Relaxed structures from a DFT study of interstitial H in HfO2 (Pca21)

They can include metastable forms and reference structures, such as a clean host or a free molecule. Learned potentials proposed many of the starting structures, and made any amorphous part.

A periodic cell (HHf32O64, charge -1), relaxed in DD-RSH-CAM:
97
Lattice="10.4923 0 0 5.2462 -10.0601 0 5.2462 0 -10.1175" pbc="T T T"
Hf 15.892 -8.892 -10.114
Hf 15.888 -3.863 -10.089
Hf 10.664 -3.828 -10.099
Hf 13.202 -6.29 -10.034
O 14.526 -9.904 -8.892
O 19.783 -9.838 -8.884
O 17.175 -5.201 -8.853
O 11.955 -5.085 -8.853
O 9.312 -4.868 -8.854
O 11.916 -0.168 -8.866
O 6.628 -0.14 -8.864
O 14.551 -4.874 -8.832
O 11.396 -7.575 -8.708
O 16.476 -7.88 -8.332
O 8.623 -7.228 -8.337
O 13.853 -7.248 -8.273
O 5.96 -2.837 -8.3
O 11.213 -2.807 -8.316
O 8.573 -2.187 -8.331
O 13.853 -2.157 -8.338
Hf 18.2 -8.893 -7.592
Hf 10.336 -6.213 -7.598
Hf 15.572 -6.223 -7.574
Hf 7.697 -3.849 -7.569
Hf 12.978 -3.819 -7.579
Hf 10.305 -1.151 -7.593
Hf 5.095 -1.112 -7.579
Hf 12.807 -8.874 -7.521
H 10.842 -8.834 -7.11
O 9.031 -9.956 -6.329
O 14.325 -9.863 -6.347
O 6.46 -5.238 -6.327
O 11.712 -5.236 -6.331
O 14.33 -4.851 -6.321
O 9.094 -4.849 -6.333
O 11.69 -0.188 -6.344
O 6.576 -0.436 -6.243
O 7.162 -7.897 -5.804
O 9.768 -7.188 -5.799
O 15.037 -7.195 -5.776
O 12.395 -2.879 -5.785
O 4.528 -2.212 -5.796
O 9.788 -2.189 -5.799
O 12.438 -7.905 -5.736
O 7.204 -2.951 -5.73
Hf 10.678 -8.926 -5.162
Hf 15.891 -8.898 -5.079
Hf 8.044 -6.213 -5.063
Hf 5.428 -3.861 -5.051
Hf 10.657 -3.881 -5.058
Hf 13.295 -6.188 -5.044
Hf 8.068 -1.214 -5.038
Hf 13.275 -1.212 -5.05
O 9.29 -9.901 -3.84
O 14.532 -9.906 -3.812
O 6.664 -5.231 -3.781
O 11.911 -5.206 -3.794
O 9.287 -4.865 -3.785
O 14.532 -4.858 -3.793
O 6.662 -0.179 -3.785
O 11.894 -0.202 -3.822
O 5.945 -7.898 -3.3
O 11.192 -7.876 -3.278
O 8.582 -7.225 -3.294
O 13.825 -7.213 -3.28
O 5.951 -2.862 -3.255
O 11.202 -2.857 -3.272
O 3.33 -2.187 -3.254
O 8.584 -2.209 -3.227
Hf 7.706 -8.905 -2.591
Hf 12.917 -8.872 -2.543
Hf 5.077 -6.219 -2.538
Hf 10.296 -6.235 -2.503
Hf 7.691 -3.884 -2.498
Hf 12.931 -3.856 -2.511
Hf 5.082 -1.167 -2.544
Hf 10.314 -1.191 -2.53
O 9.066 -9.886 -1.303
O 14.309 -9.891 -1.295
O 11.665 -5.206 -1.26
O 3.799 -4.855 -1.263
O 1.207 -0.195 -1.286
O 6.439 -0.173 -1.268
O 6.399 -5.207 -1.245
O 9.017 -4.892 -1.232
O 7.155 -7.882 -0.885
O 12.378 -7.869 -0.75
O 4.484 -7.232 -0.803
O 9.748 -7.224 -0.71
O 1.896 -2.853 -0.726
O 7.144 -2.832 -0.739
O 4.519 -2.169 -0.739
O 9.777 -2.188 -0.73
Hf 5.426 -8.863 -0.065
Hf 13.28 -6.209 -0.001
Hf 2.791 -1.169 -0.005
Hf 8.041 -1.165 -0.006

A periodic cell (HHf32O64, net moment 1 μB), relaxed in DD-RSH-CAM:
97
Lattice="10.4923 0 0 5.2462 -10.0601 0 5.2462 0 -10.1175" pbc="T T T"
Hf 10.667 -8.878 -10.11
Hf 15.917 -8.868 -10.101
Hf 13.285 -6.197 -10.114
Hf 18.615 -6.199 -10.064
Hf 15.92 -3.865 -10.11
Hf 8.033 -1.171 -10.084
Hf 13.274 -1.184 -10.109
O 11.922 -5.149 -8.86
O 14.522 -4.83 -8.857
O 11.902 -0.174 -8.851
O 19.766 -9.861 -8.849
O 14.528 -9.846 -8.849
O 17.133 -5.213 -8.842
O 9.173 -4.627 -8.803
O 6.649 -0.165 -8.842
O 11.224 -7.866 -8.34
O 16.46 -7.884 -8.299
O 8.587 -7.183 -8.282
O 13.828 -7.182 -8.306
O 5.956 -2.837 -8.315
O 11.209 -2.832 -8.308
O 13.833 -2.152 -8.3
O 8.544 -2.091 -8.252
Hf 10.306 -6.111 -7.767
Hf 12.949 -8.863 -7.578
Hf 18.195 -8.888 -7.583
Hf 15.581 -6.184 -7.599
Hf 7.679 -3.824 -7.558
Hf 12.953 -3.822 -7.573
Hf 5.085 -1.157 -7.592
Hf 10.321 -1.159 -7.59
O 14.351 -9.856 -6.313
O 9.126 -9.833 -6.3
O 6.438 -5.187 -6.306
O 11.684 -5.237 -6.325
O 9.067 -4.886 -6.313
O 14.332 -4.831 -6.331
O 6.499 -0.215 -6.315
O 11.733 -0.17 -6.321
O 7.227 -7.866 -5.79
O 12.395 -7.891 -5.77
O 15.055 -7.198 -5.799
O 12.416 -2.856 -5.771
O 9.799 -2.171 -5.788
O 4.544 -2.149 -5.788
O 9.884 -7.178 -5.706
O 7.168 -2.852 -5.734
H 10.615 -6.611 -5.477
Hf 15.931 -8.878 -5.052
Hf 13.321 -6.202 -5.074
Hf 10.667 -3.847 -5.053
Hf 10.733 -9.018 -4.995
Hf 7.984 -6.158 -5.022
Hf 5.408 -3.824 -5.037
Hf 8.085 -1.175 -5.046
Hf 13.3 -1.174 -5.036
O 9.313 -9.911 -3.767
O 14.577 -9.885 -3.786
O 6.667 -5.182 -3.791
O 11.911 -5.23 -3.811
O 9.3 -4.862 -3.794
O 14.532 -4.852 -3.8
O 6.706 -0.18 -3.774
O 11.937 -0.172 -3.787
O 6 -7.86 -3.301
O 8.591 -7.2 -3.254
O 13.839 -7.214 -3.317
O 11.215 -2.86 -3.263
O 3.343 -2.192 -3.256
O 8.603 -2.185 -3.258
O 11.212 -7.895 -3.247
O 5.955 -2.853 -3.233
Hf 7.714 -8.873 -2.513
Hf 12.981 -8.845 -2.477
Hf 5.076 -6.22 -2.54
Hf 10.338 -6.21 -2.501
Hf 12.943 -3.869 -2.516
Hf 7.709 -3.841 -2.509
Hf 5.076 -1.199 -2.467
Hf 10.336 -1.184 -2.504
O 14.309 -9.932 -1.262
O 6.467 -5.236 -1.273
O 11.706 -5.185 -1.277
O 3.864 -4.859 -1.268
O 9.08 -4.851 -1.266
O 1.203 -0.168 -1.257
O 6.45 -0.167 -1.252
O 9.071 -9.879 -1.25
O 4.473 -7.341 -0.903
O 7.154 -7.874 -0.734
O 12.402 -7.863 -0.715
O 9.775 -7.198 -0.718
O 7.143 -2.851 -0.737
O 1.913 -2.84 -0.731
O 4.521 -2.173 -0.699
O 9.775 -2.193 -0.719
Hf 5.407 -3.883 -0.002
